Relaxed structures: WRuIr2O8

A uniaxial stress strained WRuIr2O8 along [100]. Positive strain is tensile. Indices refer to the conventional cell of the ordered crystal (Cmm2). On the tetragonal axes of the simpler crystal in which Ru and W aren't told apart, [100] is of the type <110>. The atoms and the rest of the lattice relaxed, so that the only stress is the imposed one.

WRuIr2O8 (Cmm2), relaxed in LDA (SIESTA):
{"group": "Cmm2", "cell": {"a": 6.32, "b": 6.401, "c": 6.217}, "sites": [["Ir", "2a", 0, 0, 0.0003], ["Ir", "2b", 0, 0.5, 0.7523], ["O", "4d", 0.1934, 0.5, 0.0015], ["O", "4d", 0.194, 0.5, 0.5002], ["O", "4e", 0, 0.1918, 0.741], ["O", "4e", 0, 0.1937, 0.2593], ["Ru", "2b", 0, 0.5, 0.2461], ["W", "2a", 0, 0, 0.4973]]}

WRuIr2O8 (Cmm2), +1% uniaxial strain along [100], relaxed in r2SCAN (VASP):
{"group": "Cmm2", "cell": {"a": 6.52, "b": 6.578, "c": 6.156}, "sites": [["Ir", "2a", 0, 0, 0.003], ["Ir", "2b", 0, 0.5, 0.7503], ["O", "4d", 0.1954, 0.5, 0.0018], ["O", "4d", 0.2013, 0.5, 0.4986], ["O", "4e", 0, 0.1901, 0.7381], ["O", "4e", 0, 0.2021, 0.2673], ["Ru", "2b", 0, 0.5, 0.2456], ["W", "2a", 0, 0, 0.4893]]}

WRuIr2O8 (Cmm2), +1% uniaxial strain along [100], relaxed in PBEsol (VASP):
{"group": "Cmm2", "cell": {"a": 6.479, "b": 6.567, "c": 6.102}, "sites": [["Ir", "2a", 0, 0, 0.0056], ["Ir", "2b", 0, 0.5, 0.7503], ["O", "4d", 0.1954, 0.5, 0.0024], ["O", "4d", 0.1996, 0.5, 0.4985], ["O", "4e", 0, 0.1898, 0.7402], ["O", "4e", 0, 0.2065, 0.2652], ["Ru", "2b", 0, 0.5, 0.2458], ["W", "2a", 0, 0, 0.4856]]}

WRuIr2O8 (Cmm2), +1% uniaxial strain along [100], relaxed in LDA (SIESTA):
{"group": "Cmm2", "cell": {"a": 6.388, "b": 6.417, "c": 6.178}, "sites": [["Ir", "2a", 0, 0, 0.0007], ["Ir", "2b", 0, 0.5, 0.7519], ["O", "4d", 0.1944, 0.5, 0.0015], ["O", "4d", 0.1956, 0.5, 0.4999], ["O", "4e", 0, 0.1925, 0.7407], ["O", "4e", 0, 0.1951, 0.26], ["Ru", "2b", 0, 0.5, 0.2461], ["W", "2a", 0, 0, 0.4972]]}

WRuIr2O8 (Cmm2), +2% uniaxial strain along [100], relaxed in r2SCAN (VASP):
{"group": "Cmm2", "cell": {"a": 6.584, "b": 6.589, "c": 6.118}, "sites": [["Ir", "2a", 0, 0, 0.0039], ["Ir", "2b", 0, 0.5, 0.7498], ["O", "4d", 0.196, 0.5, 0.0019], ["O", "4d", 0.203, 0.5, 0.4982], ["O", "4e", 0, 0.1905, 0.7382], ["O", "4e", 0, 0.2034, 0.2675], ["Ru", "2b", 0, 0.5, 0.2457], ["W", "2a", 0, 0, 0.4889]]}

WRuIr2O8 (Cmm2), +2% uniaxial strain along [100], relaxed in PBEsol (VASP):
{"group": "Cmm2", "cell": {"a": 6.543, "b": 6.581, "c": 6.061}, "sites": [["Ir", "2a", 0, 0, 0.0067], ["Ir", "2b", 0, 0.5, 0.7498], ["O", "4d", 0.1962, 0.5, 0.0025], ["O", "4d", 0.2013, 0.5, 0.4981], ["O", "4e", 0, 0.1903, 0.7402], ["O", "4e", 0, 0.2078, 0.2654], ["Ru", "2b", 0, 0.5, 0.246], ["W", "2a", 0, 0, 0.485]]}

WRuIr2O8 (Cmm2), +2% uniaxial strain along [100], relaxed in LDA (SIESTA):
{"group": "Cmm2", "cell": {"a": 6.451, "b": 6.46, "c": 6.105}, "sites": [["Ir", "2a", 0, 0, 0.003], ["Ir", "2b", 0, 0.5, 0.7509], ["O", "4d", 0.1957, 0.5, 0.0014], ["O", "4d", 0.198, 0.5, 0.4993], ["O", "4e", 0, 0.1917, 0.741], ["O", "4e", 0, 0.2008, 0.2623], ["Ru", "2b", 0, 0.5, 0.2458], ["W", "2a", 0, 0, 0.4925]]}

WRuIr2O8 (Cmm2), +3% uniaxial strain along [100], relaxed in r2SCAN (VASP):
{"group": "Cmm2", "cell": {"a": 6.6, "b": 6.649, "c": 6.08}, "sites": [["Ir", "2a", 0, 0, 0.9953], ["Ir", "2b", 0, 0.5, 0.2507], ["O", "4d", 0.1909, 0, 0.2617], ["O", "4d", 0.2046, 0, 0.7324], ["O", "4e", 0, 0.2954, 0.5022], ["O", "4e", 0, 0.3034, 0.998], ["Ru", "2b", 0, 0.5, 0.7541], ["W", "2a", 0, 0, 0.5114]]}

WRuIr2O8 (Cmm2), +3% uniaxial strain along [100], relaxed in PBEsol (VASP):
{"group": "Cmm2", "cell": {"a": 6.593, "b": 6.608, "c": 6.02}, "sites": [["Ir", "2a", 0, 0, 0.9923], ["Ir", "2b", 0, 0.5, 0.2508], ["O", "4d", 0.1908, 0, 0.2597], ["O", "4d", 0.209, 0, 0.7344], ["O", "4e", 0, 0.297, 0.5024], ["O", "4e", 0, 0.3032, 0.9974], ["Ru", "2b", 0, 0.5, 0.7538], ["W", "2a", 0, 0, 0.5153]]}

WRuIr2O8 (Cmm2), +3% uniaxial strain along [100], relaxed in LDA (SIESTA):
{"group": "Cmm2", "cell": {"a": 6.509, "b": 6.514, "c": 6.022}, "sites": [["Ir", "2a", 0, 0, 0.9943], ["Ir", "2b", 0, 0.5, 0.25], ["O", "4d", 0.1914, 0, 0.2588], ["O", "4d", 0.206, 0, 0.7363], ["O", "4e", 0, 0.2993, 0.501], ["O", "4e", 0, 0.303, 0.9984], ["Ru", "2b", 0, 0.5, 0.754], ["W", "2a", 0, 0, 0.5126]]}

WRuIr2O8 (Cmm2), +3% uniaxial strain along [100], other dimensions held, relaxed in r2SCAN (VASP):
{"group": "Cmm2", "cell": {"a": 6.555, "b": 6.649, "c": 6.207}, "sites": [["Ir", "2a", 0, 0, 0.9975], ["Ir", "2b", 0, 0.5, 0.2501], ["O", "4d", 0.19, 0, 0.2621], ["O", "4d", 0.2001, 0, 0.7323], ["O", "4e", 0, 0.2977, 0.5019], ["O", "4e", 0, 0.3049, 0.9986], ["Ru", "2b", 0, 0.5, 0.7547], ["W", "2a", 0, 0, 0.508]]}

WRuIr2O8 (Cmm2), +3% uniaxial strain along [100], other dimensions held, relaxed in PBEsol (VASP):
{"group": "Cmm2", "cell": {"a": 6.517, "b": 6.608, "c": 6.183}, "sites": [["Ir", "2a", 0, 0, 0.996], ["Ir", "2b", 0, 0.5, 0.25], ["O", "4d", 0.1901, 0, 0.26], ["O", "4d", 0.202, 0, 0.7351], ["O", "4e", 0, 0.3003, 0.5024], ["O", "4e", 0, 0.3051, 0.998], ["Ru", "2b", 0, 0.5, 0.7546], ["W", "2a", 0, 0, 0.5084]]}

WRuIr2O8 (Cmm2), +3% uniaxial strain along [100], other dimensions held, relaxed in LDA (SIESTA):
{"group": "Cmm2", "cell": {"a": 6.397, "b": 6.514, "c": 6.215}, "sites": [["Ir", "2a", 0, 0, 0.9996], ["Ir", "2b", 0, 0.5, 0.2484], ["O", "4d", 0.1923, 0, 0.2594], ["O", "4d", 0.1936, 0, 0.7402], ["O", "4e", 0, 0.3032, 0.5002], ["O", "4e", 0, 0.3056, 0.9987], ["Ru", "2b", 0, 0.5, 0.7537], ["W", "2a", 0, 0, 0.5015]]}
